Cs2Sb2Co2O7 (C2/m)

The starting structure is that of Cs2Sb2Al2O7 (P-3m1), with Al replaced by Co.

VASP relaxed the atoms and the lattice in PBE+U, with PBE PAW potentials (O, Co, Sb, Cs_sv), a 520 eV cutoff, Gaussian smearing of 0.05 eV, U = 3.32 eV on Co d and 4×3×2 k-points along the computed cell's own vectors. r2SCAN was run once at that geometry, with no U, from the same starting spins. The spins are collinear and spin–orbit coupling is left out, so no moment has an orbital part. An atom's moment is the part within a sphere round it, so the atoms' moments needn't add up to the cell's. In a test, such moments on V to Ni lay typically 0.2 to 0.4 μB from measured ordered moments. In a test, a search of spin orders like the one below ended with antiparallel spins for three in four known antiferromagnets, and with parallel ones for seven in eight ferromagnets.

Computing times, on virtual CPUs of a shared Intel Xeon server
Method | k-points | Work | Runs | Total CPU time
PBE+U (VASP) | 4×3×2 | 1 cell of 26 atoms, relaxed | 26 | 24 h
r2SCAN (VASP) | 4×3×2 | 1 cell of 26 atoms, fixed geometry | 1 | 2 h
A total includes any relaxation, mostly from another method's geometry, and further runs for band edges, spin states, other properties or references, whose cells and meshes can differ.

The PBE+U formation energy is against the pure elements, each relaxed by the same method but with no U on Co. It includes the fitted corrections of Wang et al. (2021) that the Materials Project uses: −0.687 eV for each O and −1.638 eV for each Co. In a test on known compounds, such values lay typically 0.05 eV per atom from measured enthalpies, and over 0.18 in one case of ten. It doesn't show whether the crystal is stable against other compounds.

The crystal is monoclinic (C2/m). Its 26-atom cell in fractional coordinates:
a, b, c = 6.007, 9.138, 10.192 Å; α, β, γ = 86.66°, 90°, 90°
O 0.7419 0.2683 0.9271
O 0.2419 0.7317 0.5729
O 0.2581 0.2683 0.9271
O 0.7581 0.7317 0.5729
O 0 0 0
O 0 0.7311 0.8182
O 0.5 0.2689 0.6818
O 0.2419 0.2683 0.4271
O 0.7419 0.7317 0.0729
O 0.7581 0.2683 0.4271
O 0.2581 0.7317 0.0729
O 0.5 0 0.5
O 0.5 0.7311 0.3182
O 0 0.2689 0.1818
Co 0 0.8073 0.9834
Co 0 0.1927 0.0166
Co 0.5 0.8073 0.4834
Co 0.5 0.1927 0.5166
Sb 0 0.8483 0.6463
Sb 0.5 0.1517 0.8537
Sb 0.5 0.8483 0.1463
Sb 0 0.1517 0.3537
Cs 0 0.3968 0.674
Cs 0.5 0.6032 0.826
Cs 0.5 0.3968 0.174
Cs 0 0.6032 0.326

Spin moments in μB, in the same order of atoms:
PBE+U: −0.13 −0.13 −0.13 −0.13 0.00 0.15 0.15 0.13 0.13 0.13 0.13 0.00 −0.15 −0.15 2.93 −2.93 −2.93 2.93 −0.01 −0.01 0.01 0.01 0.00 0.00 0.00 0.00
r2SCAN: −0.14 −0.14 −0.14 −0.14 0.00 0.17 0.17 0.14 0.14 0.14 0.14 0.00 −0.17 −0.17 2.86 −2.86 −2.86 2.86 −0.01 −0.01 0.01 0.01 0.00 0.00 0.00 0.00

Property | Method and value
Net spin moment of the 26-atom cell | PBE+U gives 0.00 μB, r2SCAN gives 0.00 μB
Formation energy | PBE+U gives −1.659 eV/atom
Volume | PBE+U gives 21.48 Å³ per atom

In PBE+U the state given has antiparallel spins that cancel, and a gap at the computed k-points. Its spins started with sizes of 0.6 μB on Co. The cell was doubled to hold this order. The crystal was first relaxed from a start with parallel spins, and two other patterns of signs were then tried at that geometry. The lower lay 141 meV per atom of Co below the first state, so it was relaxed in its turn and is the one given. The first had parallel spins, with a net moment of 16.00 μB for this cell. An order that wasn't tried may lie lower. The relaxation kept the symmetry of the atoms and their starting spins. Any distortions of under 0.02 Å were then averaged out. The crystal started in the space group P-3m1 and ended in C2/m. That change may belong to this one state at 0 K, and need not be seen in a sample.